Relaxed structures: Ca5Pd4Ag

Films of Ca5Pd4Ag with (110) faces were cut to different thicknesses. Each has the bulk's composition, and bare surfaces. Indices refer to the conventional cell of the ordered crystal (P4/mmm). The in-plane lattice was held at the bulk's, and all atoms relaxed.

The (110) surface of Ca5Pd4Ag (P4/mmm), 5.0 Å film, relaxed in r2SCAN:
20
Lattice="17.7036 0 0 0 5.0087 0 0 0 15.4771" pbc="T T F"
Ca 0 2.504 6.292
Ca 6.917 2.504 6.306
Ca 10.787 2.504 6.306
Ca 3.443 2.504 6.388
Ca 14.261 2.504 6.388
Pd 1.648 0 6.895
Pd 5.262 0 6.91
Ag 8.852 0 6.875
Pd 12.441 0 6.91
Pd 16.055 0 6.895
Pd 1.648 2.504 8.582
Pd 5.262 2.504 8.567
Ag 8.852 2.504 8.602
Pd 12.441 2.504 8.567
Pd 16.055 2.504 8.582
Ca 3.443 0 9.089
Ca 14.261 0 9.089
Ca 0 0 9.185
Ca 6.917 0 9.171
Ca 10.787 0 9.171

The (110) surface of Ca5Pd4Ag (P4/mmm), 5.0 Å film, relaxed in PBEsol:
20
Lattice="17.5245 0 0 0 4.9554 0 0 0 15.4771" pbc="T T F"
Ca 0 2.478 6.235
Ca 6.857 2.478 6.3
Ca 10.668 2.478 6.3
Ca 3.404 2.478 6.407
Ca 14.121 2.478 6.407
Pd 1.571 0 6.929
Pd 5.228 0 6.935
Ag 8.762 0 6.897
Pd 12.296 0 6.935
Pd 15.954 0 6.929
Pd 1.571 2.478 8.548
Pd 5.228 2.478 8.542
Pd 12.296 2.478 8.542
Pd 15.954 2.478 8.548
Ag 8.762 2.478 8.581
Ca 3.404 0 9.07
Ca 14.121 0 9.07
Ca 0 0 9.242
Ca 6.857 0 9.178
Ca 10.668 0 9.178

The (110) surface of Ca5Pd4Ag (P4/mmm), 7.4 Å film, relaxed in r2SCAN:
30
Lattice="17.7036 0 0 0 5.0087 0 0 0 17.9542" pbc="T T F"
Ca 0 2.504 6.449
Ca 6.923 2.504 6.391
Ca 10.781 2.504 6.391
Ca 3.467 2.504 6.462
Ca 14.236 2.504 6.462
Ag 8.852 0 6.627
Pd 1.732 0 6.687
Pd 5.225 0 6.686
Pd 12.478 0 6.686
Pd 15.972 0 6.687
Ca 0 0 8.977
Ca 3.465 0 8.977
Ca 6.912 0 8.977
Ca 10.791 0 8.977
Ca 14.239 0 8.977
Pd 1.732 2.504 8.977
Pd 5.249 2.504 8.977
Ag 8.852 2.504 8.977
Pd 12.455 2.504 8.977
Pd 15.972 2.504 8.977
Pd 1.732 0 11.267
Pd 5.225 0 11.268
Ag 8.852 0 11.327
Pd 12.478 0 11.268
Pd 15.972 0 11.267
Ca 0 2.504 11.505
Ca 3.467 2.504 11.492
Ca 14.236 2.504 11.492
Ca 6.923 2.504 11.564
Ca 10.781 2.504 11.564

The (110) surface of Ca5Pd4Ag (P4/mmm), 7.4 Å film, relaxed in PBEsol:
30
Lattice="17.5245 0 0 0 4.9554 0 0 0 17.9542" pbc="T T F"
Ca 6.852 2.478 6.419
Ca 10.672 2.478 6.419
Ca 0 2.478 6.464
Ca 3.43 2.478 6.48
Ca 14.095 2.478 6.48
Pd 1.711 0 6.712
Pd 5.17 0 6.715
Ag 8.762 0 6.655
Pd 12.354 0 6.715
Pd 15.814 0 6.712
Ca 0 0 8.977
Ca 3.428 0 8.977
Ca 6.849 0 8.977
Ca 10.676 0 8.977
Ca 14.096 0 8.977
Pd 1.71 2.478 8.977
Pd 5.192 2.478 8.977
Ag 8.762 2.478 8.977
Pd 12.333 2.478 8.977
Pd 15.814 2.478 8.977
Pd 1.711 0 11.242
Pd 5.17 0 11.239
Pd 12.354 0 11.239
Pd 15.814 0 11.242
Ag 8.762 0 11.299
Ca 0 2.478 11.49
Ca 3.43 2.478 11.474
Ca 6.852 2.478 11.535
Ca 10.672 2.478 11.535
Ca 14.095 2.478 11.474
